Relaxed structures: Ta4AuC2As

In Ta4AuC2As, every As atom was replaced by P, Sb or Bi. Each began in the structure of Ta4AuC2As, and the atoms and the lattice relaxed within its symmetry.

Ta4AuC2P (P-6m2), relaxed in PBEsol (GPAW):
{"group": "P-6m2", "cell": {"a": 3.215, "c": 12.463}, "sites": [["Au", "1e", "2/3", "1/3", 0], ["C", "2h", "1/3", "2/3", 0.2639], ["P", "1b", 0, 0, 0.5], ["Ta", "2g", 0, 0, 0.1751], ["Ta", "2i", "2/3", "1/3", 0.3616]]}

Ta4AuC2Sb (P-6m2), relaxed in PBEsol (GPAW):
{"group": "P-6m2", "cell": {"a": 3.235, "c": 13.231}, "sites": [["Au", "1e", "2/3", "1/3", 0], ["C", "2h", "1/3", "2/3", 0.249], ["Sb", "1b", 0, 0, 0.5], ["Ta", "2g", 0, 0, 0.1642], ["Ta", "2i", "2/3", "1/3", 0.3361]]}

Ta4AuC2Bi (P-6m2), unstable to distortion according to a learned potential, relaxed in PBEsol (GPAW):
{"group": "P-6m2", "cell": {"a": 3.233, "c": 13.591}, "sites": [["Au", "1e", "2/3", "1/3", 0], ["Bi", "1b", 0, 0, 0.5], ["C", "2h", "1/3", "2/3", 0.2434], ["Ta", "2g", 0, 0, 0.16], ["Ta", "2i", "2/3", "1/3", 0.3271]]}

Ta4AuC2Sb (P-6m2), held on the lattice of Ta4AuC2As, relaxed in r2SCAN (VASP):
{"group": "P-6m2", "cell": {"a": 3.26, "c": 12.63}, "sites": [["Au", "1e", "2/3", "1/3", 0], ["C", "2h", "1/3", "2/3", 0.2492], ["Sb", "1b", 0, 0, 0.5], ["Ta", "2g", 0, 0, 0.1636], ["Ta", "2i", "2/3", "1/3", 0.3364]]}

Ta4AuC2Sb (P-6m2), held on the lattice of Ta4AuC2As, relaxed in PBEsol (GPAW):
{"group": "P-6m2", "cell": {"a": 3.232, "c": 12.644}, "sites": [["Au", "1e", "2/3", "1/3", 0], ["C", "2h", "1/3", "2/3", 0.2493], ["Sb", "1b", 0, 0, 0.5], ["Ta", "2g", 0, 0, 0.1632], ["Ta", "2i", "2/3", "1/3", 0.337]]}
